Relaxed structures: Sc3P2

Films of Sc3P2 with (010) faces were cut to different thicknesses. Each has the bulk's composition, and bare surfaces. The in-plane lattice was held at the bulk's, and all atoms relaxed.

Sc3P2 (Pnma), relaxed in r2SCAN:
{"group": "Pnma", "cell": {"a": 6.945, "b": 3.773, "c": 14.427}, "sites": [["P", "4c", 0.1275, 0.25, 0.7057], ["P", "4c", 0.2442, 0.75, 0.958], ["Sc", "4c", 0.0081, 0.25, 0.8966], ["Sc", "4c", 0.1354, 0.75, 0.5684], ["Sc", "4c", 0.1627, 0.25, 0.277]]}

Sc3P2 (Pnma), relaxed in PBEsol:
{"group": "Pnma", "cell": {"a": 6.836, "b": 3.746, "c": 14.256}, "sites": [["P", "4c", 0.1321, 0.25, 0.7045], ["P", "4c", 0.2396, 0.75, 0.9582], ["Sc", "4c", 0.0084, 0.25, 0.8952], ["Sc", "4c", 0.1343, 0.75, 0.5673], ["Sc", "4c", 0.16, 0.25, 0.278]]}

Sc3P2 (Pnma), relaxed in r2SCAN+D3(BJ)-ATM:
{"group": "Pnma", "cell": {"a": 6.909, "b": 3.759, "c": 14.363}, "sites": [["P", "4c", 0.1279, 0.25, 0.7055], ["P", "4c", 0.2435, 0.75, 0.9579], ["Sc", "4c", 0.0079, 0.25, 0.8963], ["Sc", "4c", 0.1353, 0.75, 0.5682], ["Sc", "4c", 0.1623, 0.25, 0.2771]]}

The (010) surface of Sc3P2 (Pnma), 3.7 Å film, relaxed in r2SCAN:
20
Lattice="14.4243 0 0 0 6.9453 0 0 0 14.8733" pbc="T T F"
Sc 11.406 2.03 6.113
Sc 10.231 5.502 6.113
Sc 8.083 0.75 6.271
Sc 13.554 4.222 6.271
P 13.867 1.681 6.738
P 7.77 5.154 6.738
Sc 1.77 0.368 6.932
Sc 5.442 3.841 6.932
P 2.977 2.862 7.116
P 4.236 6.335 7.116
P 10.189 0.61 7.757
P 11.448 4.083 7.757
Sc 8.982 3.104 7.941
Sc 12.654 6.577 7.941
P 6.654 1.792 8.135
P 0.558 5.264 8.135
Sc 0.87 2.723 8.602
Sc 6.342 6.196 8.602
Sc 4.193 1.443 8.76
Sc 3.019 4.916 8.76

The (010) surface of Sc3P2 (Pnma), 3.7 Å film, relaxed in PBEsol:
20
Lattice="14.2556 0 0 0 6.8358 0 0 0 14.8733" pbc="T T F"
Sc 11.284 2.057 6.084
Sc 10.099 5.475 6.084
Sc 7.946 0.773 6.262
Sc 13.438 4.191 6.262
P 13.707 1.653 6.698
P 7.676 5.071 6.698
Sc 1.752 0.33 6.93
Sc 5.375 3.748 6.93
P 2.918 2.779 7.166
P 4.21 6.197 7.166
P 10.045 0.639 7.707
P 11.338 4.057 7.707
Sc 8.88 3.088 7.943
Sc 12.503 6.506 7.943
P 6.579 1.765 8.176
P 0.549 5.183 8.176
Sc 0.818 2.645 8.612
Sc 6.31 6.062 8.612
Sc 4.157 1.36 8.789
Sc 2.971 4.778 8.789

The (010) surface of Sc3P2 (Pnma), 3.7 Å film, relaxed in r2SCAN+D3(BJ)-ATM:
20
Lattice="14.363 0 0 0 6.9085 0 0 0 14.8733" pbc="T T F"
Sc 11.277 1.94 6.104
Sc 10.268 5.395 6.104
Sc 8.162 0.69 6.347
Sc 13.383 4.144 6.347
Sc 1.792 0.4 6.771
P 13.764 1.618 6.8
Sc 5.389 3.855 6.771
P 7.781 5.072 6.8
P 2.982 2.848 6.939
P 4.2 6.302 6.939
P 10.163 0.606 7.935
P 11.381 4.06 7.935
P 6.582 1.836 8.073
Sc 8.974 3.054 8.103
P 0.599 5.29 8.073
Sc 12.571 6.508 8.103
Sc 0.98 2.764 8.526
Sc 6.201 6.219 8.526
Sc 4.095 1.514 8.77
Sc 3.086 4.968 8.77

The (010) surface of Sc3P2 (Pnma), 5.6 Å film, relaxed in r2SCAN:
30
Lattice="14.4243 0 0 0 6.9453 0 0 0 16.7466" pbc="T T F"
P 13.841 1.672 6.397
P 7.795 5.145 6.397
Sc 1.766 0.35 6.539
Sc 11.22 1.999 6.545
P 2.992 2.73 6.522
Sc 5.446 3.823 6.539
Sc 10.416 5.472 6.545
P 4.22 6.203 6.522
Sc 8.242 0.743 6.676
Sc 13.394 4.215 6.676
Sc 13.089 0.147 8.373
P 10.321 0.418 8.373
Sc 4.04 1.267 8.373
P 6.581 1.919 8.373
Sc 1.062 2.605 8.373
Sc 8.547 3.619 8.373
P 11.316 3.891 8.373
Sc 3.172 4.739 8.373
P 0.631 5.392 8.373
Sc 6.15 6.078 8.373
Sc 8.242 0.743 10.071
Sc 13.394 4.215 10.071
Sc 1.766 0.35 10.208
Sc 11.22 1.999 10.202
P 2.992 2.73 10.225
Sc 5.446 3.823 10.208
Sc 10.416 5.472 10.202
P 4.22 6.203 10.225
P 13.841 1.672 10.35
P 7.795 5.145 10.35

The (010) surface of Sc3P2 (Pnma), 5.6 Å film, relaxed in PBEsol:
30
Lattice="14.2556 0 0 0 6.8358 0 0 0 16.7466" pbc="T T F"
P 13.624 1.564 6.444
P 7.76 4.982 6.444
P 2.909 2.633 6.542
P 4.219 6.051 6.542
Sc 1.711 0.254 6.556
Sc 8.027 0.783 6.601
Sc 11.131 2.135 6.565
Sc 5.417 3.672 6.556
Sc 13.356 4.201 6.601
Sc 10.252 5.553 6.565
P 9.962 0.687 8.373
Sc 3.987 1.182 8.373
P 6.484 1.898 8.373
Sc 0.993 2.509 8.373
Sc 8.618 3.411 8.373
P 11.422 4.105 8.373
Sc 3.141 4.6 8.373
P 0.644 5.316 8.373
Sc 6.135 5.927 8.373
Sc 12.766 6.829 8.373
Sc 8.027 0.783 10.146
Sc 13.356 4.201 10.146
Sc 1.711 0.254 10.19
Sc 11.131 2.135 10.182
P 2.909 2.633 10.205
Sc 5.417 3.672 10.19
Sc 10.252 5.553 10.182
P 4.219 6.051 10.205
P 13.624 1.564 10.303
P 7.76 4.982 10.303

The (010) surface of Sc3P2 (Pnma), 5.6 Å film, relaxed in r2SCAN+D3(BJ)-ATM:
30
Lattice="14.363 0 0 0 6.9085 0 0 0 16.7466" pbc="T T F"
P 13.735 1.614 6.444
P 7.809 5.068 6.444
Sc 11.189 2.108 6.495
P 2.957 2.681 6.522
Sc 10.355 5.562 6.495
P 4.225 6.136 6.522
Sc 1.744 0.294 6.561
Sc 8.154 0.756 6.577
Sc 5.437 3.748 6.561
Sc 13.39 4.211 6.577
Sc 12.907 0.031 8.373
P 10.101 0.646 8.373
Sc 4.015 1.222 8.373
P 6.565 1.874 8.373
Sc 1.03 2.552 8.373
Sc 8.637 3.485 8.373
P 11.443 4.101 8.373
Sc 3.167 4.676 8.373
P 0.616 5.328 8.373
Sc 6.152 6.007 8.373
Sc 1.744 0.294 10.185
Sc 8.154 0.756 10.169
P 2.957 2.681 10.224
Sc 5.437 3.748 10.185
Sc 13.39 4.211 10.169
P 4.225 6.136 10.224
P 13.735 1.614 10.303
Sc 11.189 2.108 10.251
P 7.809 5.068 10.303
Sc 10.355 5.562 10.251

The (010) surface of Sc3P2 (Pnma), 7.5 Å film, relaxed in r2SCAN:
40
Lattice="14.4243 0 0 0 6.9453 0 0 0 18.6198" pbc="T T F"
Sc 11.266 2.162 6.331
Sc 10.37 5.634 6.331
Sc 8.203 0.709 6.517
P 13.795 1.603 6.461
Sc 13.433 4.182 6.517
P 7.841 5.076 6.461
Sc 1.764 0.254 6.66
P 2.99 2.63 6.669
Sc 5.449 3.727 6.66
P 4.222 6.103 6.669
P 10.185 0.799 8.225
P 6.609 1.802 8.228
P 11.452 4.272 8.225
P 0.603 5.275 8.228
Sc 12.973 0.036 8.416
Sc 1.009 2.529 8.439
Sc 8.663 3.508 8.416
Sc 6.203 6.002 8.439
Sc 4.032 1.173 8.496
Sc 3.18 4.645 8.496
Sc 11.244 2.3 10.124
Sc 10.392 5.773 10.124
Sc 8.221 0.944 10.181
Sc 5.761 3.437 10.204
Sc 13.415 4.416 10.181
Sc 1.451 6.91 10.204
P 13.822 1.671 10.392
P 2.972 2.673 10.395
P 7.815 5.143 10.392
P 4.24 6.146 10.395
P 10.202 0.843 11.951
Sc 8.976 3.218 11.96
P 11.434 4.315 11.951
Sc 12.661 6.691 11.96
Sc 0.991 2.764 12.103
Sc 6.221 6.236 12.103
P 6.583 1.869 12.159
P 0.629 5.342 12.159
Sc 4.054 1.311 12.289
Sc 3.158 4.784 12.289

The (010) surface of Sc3P2 (Pnma), 7.5 Å film, relaxed in PBEsol:
40
Lattice="14.2556 0 0 0 6.8358 0 0 0 18.6198" pbc="T T F"
Sc 11.143 2.189 6.388
Sc 10.24 5.607 6.388
Sc 8.055 0.744 6.54
P 13.641 1.573 6.456
Sc 13.328 4.162 6.54
P 7.742 4.991 6.456
Sc 1.743 0.247 6.655
P 2.938 2.597 6.697
Sc 5.385 3.665 6.655
P 4.189 6.015 6.697
P 10.032 0.819 8.232
P 11.351 4.237 8.232
P 6.513 1.822 8.262
P 0.615 5.24 8.262
Sc 12.786 0.027 8.377
Sc 8.598 3.445 8.377
Sc 3.992 1.146 8.517
Sc 0.972 2.493 8.46
Sc 3.136 4.564 8.517
Sc 6.156 5.911 8.46
Sc 11.12 2.272 10.103
Sc 10.264 5.69 10.103
Sc 8.1 0.925 10.16
Sc 5.658 3.391 10.242
Sc 13.284 4.343 10.16
Sc 1.47 6.809 10.242
P 13.641 1.596 10.358
P 2.905 2.599 10.388
P 7.743 5.014 10.358
P 4.223 6.017 10.388
P 10.066 0.821 11.923
P 11.317 4.239 11.923
Sc 8.87 3.171 11.965
Sc 12.513 6.589 11.965
Sc 0.927 2.674 12.08
Sc 6.2 6.091 12.08
Sc 4.015 1.229 12.232
P 6.513 1.845 12.164
Sc 3.113 4.647 12.232
P 0.615 5.263 12.164

The (010) surface of Sc3P2 (Pnma), 7.5 Å film, relaxed in r2SCAN+D3(BJ)-ATM:
40
Lattice="14.363 0 0 0 6.9085 0 0 0 18.6198" pbc="T T F"
Sc 11.212 2.169 6.338
Sc 10.333 5.623 6.338
Sc 8.159 0.714 6.517
P 13.73 1.585 6.459
Sc 13.386 4.168 6.517
P 7.814 5.04 6.459
Sc 1.753 0.247 6.658
P 2.971 2.617 6.669
Sc 5.429 3.701 6.658
P 4.21 6.071 6.669
P 10.134 0.806 8.229
P 6.579 1.797 8.236
P 11.41 4.26 8.229
P 0.603 5.251 8.236
Sc 12.909 0.034 8.416
Sc 1 2.514 8.44
Sc 8.635 3.489 8.416
Sc 6.182 5.968 8.44
Sc 4.014 1.163 8.495
Sc 3.167 4.618 8.495
Sc 11.196 2.291 10.124
Sc 10.349 5.745 10.124
Sc 8.181 0.94 10.18
Sc 5.728 3.42 10.203
Sc 13.363 4.394 10.18
Sc 1.454 6.874 10.203
P 13.76 1.657 10.384
P 2.953 2.648 10.39
P 7.784 5.112 10.384
P 4.229 6.103 10.39
P 10.153 0.837 11.951
Sc 8.934 3.207 11.962
P 11.392 4.292 11.951
Sc 12.61 6.662 11.962
Sc 0.977 2.741 12.102
Sc 6.204 6.195 12.102
P 6.549 1.869 12.161
P 0.633 5.323 12.161
Sc 4.03 1.286 12.282
Sc 3.151 4.74 12.282
